Hexagonal SrPt3Si2 from first principles

The starting structure is a calculated one from the Alexandria database (agm002240662).

Method
r2SCAN: meta-GGA DFT (our DFT code), gave the structure
HSE06: hybrid DFT (our DFT code), at the r2SCAN geometry
PBEsol: plane-wave DFT (our DFT code), relaxed for itself
SevenNet-0: machine-learned potential, relaxed for itself

Computing times, on virtual CPUs of a shared AMD EPYC server
Method | k-points | One run
r2SCAN (our DFT code) | 9×9×2 | 60 s on 1 CPU
r2SCAN (VASP) | 9×9×2 | not given
PBEsol (our DFT code) | 9×9×2 | 31 s on 1 CPU
r2SCAN+SOC (our DFT code) | 9×9×2 | 79 s on 2 CPUs
OFR2 (VASP) | 9×9×2 | not given
SCAN+rVV10 (VASP) | 9×9×2 | not given
HSE06 (our DFT code) | 9×9×2 | 65 s on 8 CPUs
SevenNet-0 | n/a | under 1 s on 1 CPU
One run is the wall time to compute the 12-atom cell from scratch, at fixed geometry with those k-points, plus any analysis of its bands, orbitals and charges, which differs between methods.

HSE06 tends to make a metal's bands too wide and its moments too large, so a GGA is often nearer to measurement. The density of states is a broadened average over interpolated bands, and can be 20% or more from the value at the Fermi level itself.

Properties
Property | r2SCAN | HSE06 | PBEsol | SevenNet-0
Formation energy (eV/atom) | −0.884 | n/a | −0.858 | −0.890
Volume per atom (Å³) | 18.57 | n/a | 18.22 | 18.90
Bulk modulus (GPa) | n/a | n/a | 118 | 122
Density of states within 0.4 eV of E_F (states/eV per atom) | 0.35 | 0.30 | 0.38 | n/a
Highest phonon at Γ (cm⁻¹) | n/a | n/a | 337 | 290

It has no band gap in r2SCAN. It has none in HSE06 either.

Stability
At 0 K, PBEsol finds no imaginary vibration at the zone centre.

Structure
Hexagonal, P63/mmc (No. 194), with a = 4.189 Å, c = 14.661 Å
Si 4f (2/3, 1/3, 0.0862)
Sr 2b (0, 0, 1/4)
Pt 2a (0, 0, 0), 4f (1/3, 2/3, 0.0929)